Relaxed structures: Cu6ZnAl

One point defect at a time was put into Cu6ZnAl: Zn-on-Cu antisite (site 2 of 2); C interstitial. The perfect cell has 24 atoms. Its lattice was held, and the atoms relaxed.

Cu6ZnAl (P-6m2), relaxed in PBEsol (VASP):
{"group": "P-6m2", "cell": {"a": 5.124, "c": 4.19}, "sites": [["Al", "1d", "1/3", "2/3", 0.5], ["Cu", "3j", 0.501, 0.0021, 0], ["Cu", "3k", 0.3363, 0.1682, 0.5], ["Zn", "1a", 0, 0, 0]]}

A neutral Zn-on-Cu antisite (site 2 of 2) in Cu6ZnAl (P-6m2), 24-atom cell, relaxed in r2SCAN (VASP):
24
Lattice="-2.5694 4.4504 4.2026 -2.5694 -4.4504 4.2026 5.1388 0 4.2026" pbc="T T T"
Cu 1.284 0.741 2.107
Cu -1.278 -2.23 4.205
Cu 1.286 -2.221 4.206
Cu -2.568 0.007 4.207
Zn -0.01 0.006 4.203
Cu 2.567 -0.003 4.2
Cu -1.29 2.22 4.198
Zn -2.554 4.436 4.234
Zn 1.251 -3.689 6.304
Al -2.57 -1.483 6.304
Cu 0 -1.482 6.298
Al 2.598 -1.437 6.31
Cu -3.85 0.75 6.305
Cu -1.307 0.741 6.305
Cu 1.301 0.753 6.295
Cu 3.844 0.761 6.302
Cu -2.571 2.947 6.313
Al -0.025 2.919 6.298
Cu 2.564 2.96 6.302
Cu -1.277 -2.228 8.402
Cu 1.288 -2.226 8.408
Cu -2.566 -0.003 8.403
Zn 0.02 -0.007 8.374
Cu 1.293 2.22 8.405

A neutral Zn-on-Cu antisite (site 2 of 2) in Cu6ZnAl (P-6m2), 24-atom cell, relaxed in PBEsol (VASP):
24
Lattice="-2.562 4.4376 4.1899 -2.562 -4.4376 4.1899 5.124 0 4.1899" pbc="T T T"
Zn 0.017 -0.012 0.03
Cu 1.28 0.736 2.103
Cu -1.272 -2.226 4.195
Cu 1.279 -2.22 4.193
Cu -2.559 0.014 4.197
Zn -0.004 0.002 4.19
Cu 2.562 0.003 4.187
Cu -1.292 2.209 4.183
Zn 1.248 -3.679 6.285
Al -2.563 -1.479 6.285
Cu 0.002 -1.477 6.277
Al 2.591 -1.431 6.292
Cu -3.842 0.749 6.284
Cu -1.301 0.735 6.287
Cu 1.302 0.754 6.277
Cu 3.837 0.76 6.283
Cu -2.564 2.933 6.293
Al -0.027 2.909 6.277
Cu 2.554 2.953 6.286
Cu -1.27 -2.223 8.375
Cu 1.279 -2.219 8.383
Cu -2.563 0.002 8.376
Zn 0.019 -0.008 8.35
Cu 1.29 2.214 8.38

A neutral C interstitial in Cu6ZnAl (P-6m2), 24-atom cell, relaxed in r2SCAN (VASP):
{"group": "R3", "cell": {"a": 8.901, "c": 12.608}, "sites": [["Al", "9b", 0.0049, 0.67, 0.1766], ["C", "3a", 0, 0, 0.9285], ["Cu", "9b", 0.0004, 0.1755, 0.8392], ["Cu", "9b", 0.0016, 0.8369, 0.343], ["Cu", "9b", 0.1554, 0.667, 0.6802], ["Cu", "9b", 0.1637, 0.0001, 0.5099], ["Cu", "9b", 0.1648, 0.0003, 0.1782], ["Cu", "9b", 0.1659, 0.1642, 0.6751], ["Zn", "9b", 0.0011, 0.336, 0.0101]]}

A neutral C interstitial in Cu6ZnAl (P-6m2), 24-atom cell, relaxed in PBEsol (VASP):
{"group": "R3", "cell": {"a": 8.875, "c": 12.57}, "sites": [["Al", "9b", 0.0046, 0.6698, 0.8368], ["C", "3a", 0, 0, 0.5876], ["Cu", "9b", 0.0002, 0.1758, 0.4991], ["Cu", "9b", 0.0015, 0.837, 0.0032], ["Cu", "9b", 0.1562, 0.6671, 0.3403], ["Cu", "9b", 0.1637, 0.0002, 0.1701], ["Cu", "9b", 0.1646, 0.0001, 0.8383], ["Cu", "9b", 0.1657, 0.1642, 0.3353], ["Zn", "9b", 0.0013, 0.3359, 0.67]]}
